Computed properties of Sr4NiPd3Se8 (C2/m)

This crystal was derived from SrPdSe2 (Cmcm) by replacing 25% of the Pd by Ni in an ordered pattern.

Method
r2SCAN: meta-GGA DFT (VASP), gave the structure
G0W0@r2SCAN: many-body GW (VASP), at the r2SCAN geometry
PBEsol: plane-wave DFT (VASP), relaxed for itself
SevenNet-0: machine-learned potential, relaxed for itself

Computing times, on virtual CPUs of a shared AMD EPYC server
Method | k-points | One run
r2SCAN (VASP) | 5×5×5 | not given
r2SCAN (GPAW) | 5×5×5 | 4.1 h on 8 CPUs
PBEsol (VASP) | 5×5×5 | not given
HSE06 (VASP) | 3×3×3 | not given
G0W0@r2SCAN (VASP) | 2×2×2 | not given
evGW0@r2SCAN (VASP) | 2×2×2 | not given
SevenNet-0 | n/a | under 1 s on 1 CPU
One run is the wall time to compute the 16-atom cell from scratch, at fixed geometry with those k-points, plus any analysis of its bands, orbitals and charges, which differs between methods.

The G0W0@r2SCAN gap is rough, as its basis and k-mesh aren't fully converged. The properties listed below are for a state with no moment on Ni.

Properties
Property | r2SCAN | G0W0@r2SCAN | PBEsol | SevenNet-0
Band gap (eV) | 0.22 | 0.55 | 0.03 | n/a
Formation energy (eV/atom) | −1.268 | n/a | −1.091 | −1.145
Volume per atom (Å³) | 25.83 | n/a | 24.82 | 26.08
Bulk modulus (GPa) | n/a | n/a | n/a | 35

The self-consistent evGW0@r2SCAN in the program VASP gives a band gap of 0.72 eV. The hybrid HSE06 in the program VASP disagrees on the band gap, giving 1.06 eV.

Stability
At 0 K, SevenNet-0 finds no imaginary vibration in a supercell of 32 atoms.

Structure
The crystal is monoclinic, C2/m (No. 12), with a = 15.309 Å, b = 7.003 Å, c = 10.412 Å, β = 132.2°. Its sites are Se 8j (0.1180, 0.263, 0.5155), 8j (0.1265, 0.245, 0.0202); Sr 4i (0.1246, 0, 0.7706), 4i (0.6266, 0, 0.2724); Ni 2d (0, 1/2, 1/2); Pd 2a (0, 0, 0), 4i (0.2548, 0, 0.2499).